Relaxed structures: ZnSe

In ZnSe, every Se atom was replaced by O, S or Te. Each began in the structure of ZnSe, and the atoms and the lattice relaxed within its symmetry.

ZnS (P63mc), held on the lattice of ZnSe, relaxed in PBEsol (VASP):
{"group": "P6_3mc", "cell": {"a": 3.981, "c": 6.543}, "sites": [["S", "2b", "1/3", "2/3", 0.3752], ["Zn", "2b", "1/3", "2/3", 0.9998]]}
